Relaxed structures: MgZn3Se2Te2

In MgZn3Se2Te2, a fraction x of the Te atoms was replaced by S. Every composition used one cell of 8 atoms with 2 of these sites, and the atoms and the lattice relaxed.

MgZn3Se2Te2 (Cmm2), relaxed in PBEsol (VASP):
{"group": "Cmm2", "cell": {"a": 8.364, "b": 8.458, "c": 5.919}, "sites": [["Mg", "2b", 0, 0.5, 0.4654], ["Se", "4e", 0, 0.2386, 0.2453], ["Te", "4d", 0.2478, 0, 0.7594], ["Zn", "2a", 0, 0, 0.4904], ["Zn", "4c", 0.25, 0.25, 0.0175]]}

MgZn3Se2Te2 (Cmm2), relaxed in r2SCAN-L (VASP):
{"group": "Cmm2", "cell": {"a": 8.435, "b": 8.487, "c": 5.947}, "sites": [["Mg", "2b", 0, 0.5, 0.4699], ["Se", "4e", 0, 0.2417, 0.2463], ["Te", "4d", 0.2475, 0, 0.7573], ["Zn", "2a", 0, 0, 0.4881], ["Zn", "4c", 0.25, 0.25, 0.0174]]}

MgZn3Se2Te2 (Cmm2), relaxed in B1WC (VASP):
{"group": "Cmm2", "cell": {"a": 8.342, "b": 8.433, "c": 5.902}, "sites": [["Mg", "2b", 0, 0.5, 0.4662], ["Se", "4e", 0, 0.2392, 0.2456], ["Te", "4d", 0.2477, 0, 0.759], ["Zn", "2a", 0, 0, 0.4894], ["Zn", "4c", 0.25, 0.25, 0.0176]]}

MgZn3Se2Te2 (Cmm2), relaxed in HSE06 (VASP):
{"group": "Cmm2", "cell": {"a": 8.451, "b": 8.515, "c": 5.978}, "sites": [["Mg", "2b", 0, 0.5, 0.47], ["Se", "4e", 0, 0.2415, 0.2462], ["Te", "4d", 0.2473, 0, 0.7577], ["Zn", "2a", 0, 0, 0.4874], ["Zn", "4c", 0.25, 0.25, 0.0174]]}

MgZn3Se2Te2 (Cmm2), relaxed in PBEsol+D3 (SIESTA):
{"group": "Cmm2", "cell": {"a": 8.354, "b": 8.466, "c": 5.903}, "sites": [["Mg", "2b", 0, 0.5, 0.4657], ["Se", "4e", 0, 0.2393, 0.2461], ["Te", "4d", 0.2482, 0, 0.7587], ["Zn", "2a", 0, 0, 0.4883], ["Zn", "4c", 0.25, 0.25, 0.0182]]}

MgZn3Se2TeS (Cm), relaxed in PBEsol (VASP):
{"group": "Cm", "cell": {"a": 8.135, "b": 8.132, "c": 5.76, "beta": 90.73}, "sites": [["Mg", "2a", 0.0261, 0.5, 0.5061], ["S", "2a", 0.2574, 0.5, 0.2368], ["Se", "4b", 0.4951, 0.2574, 0.7561], ["Te", "2a", 0.2456, 0, 0.2493], ["Zn", "2a", 0.4853, 0.5, 0.4997], ["Zn", "4b", 0.2477, 0.2626, 0.9979]]}

MgZn3Se2TeS (Cm), relaxed in r2SCAN (GPAW):
{"group": "Cm", "cell": {"a": 8.163, "b": 8.159, "c": 5.782, "beta": 90.55}, "sites": [["Mg", "2a", 0.0237, 0.5, 0.5057], ["S", "2a", 0.2566, 0.5, 0.2386], ["Se", "4b", 0.496, 0.257, 0.7558], ["Te", "2a", 0.2451, 0, 0.2478], ["Zn", "2a", 0.4857, 0.5, 0.5001], ["Zn", "4b", 0.2484, 0.263, 0.9981]]}

MgZn3Se2TeS (Cm), relaxed in r2SCAN-L (VASP):
{"group": "Cm", "cell": {"a": 8.178, "b": 8.172, "c": 5.784, "beta": 90.48}, "sites": [["Mg", "2a", 0.0233, 0.5, 0.5049], ["S", "2a", 0.2554, 0.5, 0.2403], ["Se", "4b", 0.4964, 0.2555, 0.7546], ["Te", "2a", 0.2459, 0, 0.2486], ["Zn", "2a", 0.4854, 0.5, 0.5003], ["Zn", "4b", 0.2485, 0.2632, 0.9984]]}

MgZn3Se2TeS (Cm), relaxed in B1WC (VASP):
{"group": "Cm", "cell": {"a": 8.118, "b": 8.116, "c": 5.749, "beta": 90.68}, "sites": [["Mg", "2a", 0.0251, 0.5, 0.5059], ["S", "2a", 0.2569, 0.5, 0.2378], ["Se", "4b", 0.4955, 0.257, 0.7558], ["Te", "2a", 0.2455, 0, 0.2489], ["Zn", "2a", 0.4854, 0.5, 0.5002], ["Zn", "4b", 0.248, 0.2628, 0.9978]]}

MgZn3Se2TeS (Cm), relaxed in PBEsol+D3 (SIESTA):
{"group": "Cm", "cell": {"a": 8.118, "b": 8.115, "c": 5.761, "beta": 90.8}, "sites": [["Mg", "2a", 0.0239, 0.5, 0.5054], ["S", "2a", 0.2562, 0.5, 0.2384], ["Se", "4b", 0.4959, 0.2569, 0.7556], ["Te", "2a", 0.2452, 0, 0.2485], ["Zn", "2a", 0.4841, 0.5, 0.4998], ["Zn", "4b", 0.2494, 0.2646, 0.9983]]}

MgZn3Se2S2 (Cmm2), relaxed in PBEsol (VASP):
{"group": "Cmm2", "cell": {"a": 7.852, "b": 7.91, "c": 5.568}, "sites": [["Mg", "2b", 0, 0.5, 0.4812], ["S", "4e", 0, 0.2412, 0.2442], ["Se", "4d", 0.2452, 0, 0.7579], ["Zn", "2a", 0, 0, 0.4893], ["Zn", "4c", 0.25, 0.25, 0.0126]]}

MgZn3Se2S2 (Cmm2), relaxed in r2SCAN (GPAW):
{"group": "Cmm2", "cell": {"a": 7.882, "b": 7.929, "c": 5.584}, "sites": [["Mg", "2b", 0, 0.5, 0.4828], ["S", "4e", 0, 0.242, 0.2445], ["Se", "4d", 0.2451, 0, 0.7574], ["Zn", "2a", 0, 0, 0.489], ["Zn", "4c", 0.25, 0.25, 0.0121]]}

MgZn3Se2S2 (Cmm2), relaxed in r2SCAN-L (VASP):
{"group": "Cmm2", "cell": {"a": 7.901, "b": 7.943, "c": 5.601}, "sites": [["Mg", "2b", 0, 0.5, 0.4818], ["S", "4e", 0, 0.2431, 0.2456], ["Se", "4d", 0.2466, 0, 0.756], ["Zn", "2a", 0, 0, 0.4897], ["Zn", "4c", 0.25, 0.25, 0.0126]]}

MgZn3Se2S2 (Cmm2), relaxed in B1WC (VASP):
{"group": "Cmm2", "cell": {"a": 7.841, "b": 7.895, "c": 5.557}, "sites": [["Mg", "2b", 0, 0.5, 0.4819], ["S", "4e", 0, 0.2418, 0.2446], ["Se", "4d", 0.2454, 0, 0.7575], ["Zn", "2a", 0, 0, 0.4894], ["Zn", "4c", 0.25, 0.25, 0.0123]]}

MgZn3Se2S2 (Cmm2), relaxed in HSE06 (VASP):
{"group": "Cmm2", "cell": {"a": 7.932, "b": 7.971, "c": 5.621}, "sites": [["Mg", "2b", 0, 0.5, 0.4836], ["S", "4e", 0, 0.2434, 0.2455], ["Se", "4d", 0.2459, 0, 0.7562], ["Zn", "2a", 0, 0, 0.489], ["Zn", "4c", 0.25, 0.25, 0.012]]}

MgZn3Se2S2 (Cmm2), relaxed in PBEsol+D3 (SIESTA):
{"group": "Cmm2", "cell": {"a": 7.839, "b": 7.903, "c": 5.558}, "sites": [["Mg", "2b", 0, 0.5, 0.4836], ["S", "4e", 0, 0.2425, 0.2448], ["Se", "4d", 0.245, 0, 0.7571], ["Zn", "2a", 0, 0, 0.4859], ["Zn", "4c", 0.25, 0.25, 0.0133]]}
